Relaxed structures: TiO

In TiO, one Ti atom in 18 was replaced by Nb, Hf or Pb. All runs used one cell of 36 atoms, in which the atoms and the lattice relaxed.

Nb substituting for Ti in TiO (P63/mmc), 1 in 18, relaxed in PBEsol (VASP):
{"group": "R-3m", "cell": {"a": 8.254, "c": 17.251}, "sites": [["Nb", "3a", 0, 0, 0], ["O", "18h", 0.1086, 0.5543, 0.5809], ["O", "18h", 0.1104, 0.5552, 0.9171], ["O", "18h", 0.1108, 0.2217, 0.5836], ["Ti", "3b", 0, 0, 0.5], ["Ti", "6c", 0, 0, 0.1685], ["Ti", "6c", 0, 0, 0.3335], ["Ti", "18f", 0, 0.333, 0], ["Ti", "18g", 0, 0.3313, 0.5]]}

Hf substituting for Ti in TiO (P63/mmc), 1 in 18, relaxed in PBEsol (VASP):
{"group": "R-3m", "cell": {"a": 8.271, "c": 17.275}, "sites": [["Hf", "3a", 0, 0, 0], ["O", "18h", 0.1086, 0.5543, 0.5813], ["O", "18h", 0.1108, 0.2215, 0.5834], ["O", "18h", 0.1111, 0.5555, 0.9166], ["Ti", "3b", 0, 0, 0.5], ["Ti", "6c", 0, 0, 0.1686], ["Ti", "6c", 0, 0, 0.3335], ["Ti", "18f", 0, 0.3367, 0], ["Ti", "18g", 0, 0.3314, 0.5]]}

Pb substituting for Ti in TiO (P63/mmc), 1 in 18, relaxed in PBEsol (VASP):
{"group": "R-3m", "cell": {"a": 8.372, "c": 17.43}, "sites": [["O", "18h", 0.0907, 0.5454, 0.5673], ["O", "18h", 0.1079, 0.554, 0.9176], ["O", "18h", 0.11, 0.2201, 0.5857], ["Pb", "3a", 0, 0, 0], ["Ti", "3b", 0, 0, 0.5], ["Ti", "6c", 0, 0, 0.171], ["Ti", "6c", 0, 0, 0.3329], ["Ti", "18f", 0, 0.3355, 0], ["Ti", "18g", 0, 0.321, 0.5]]}
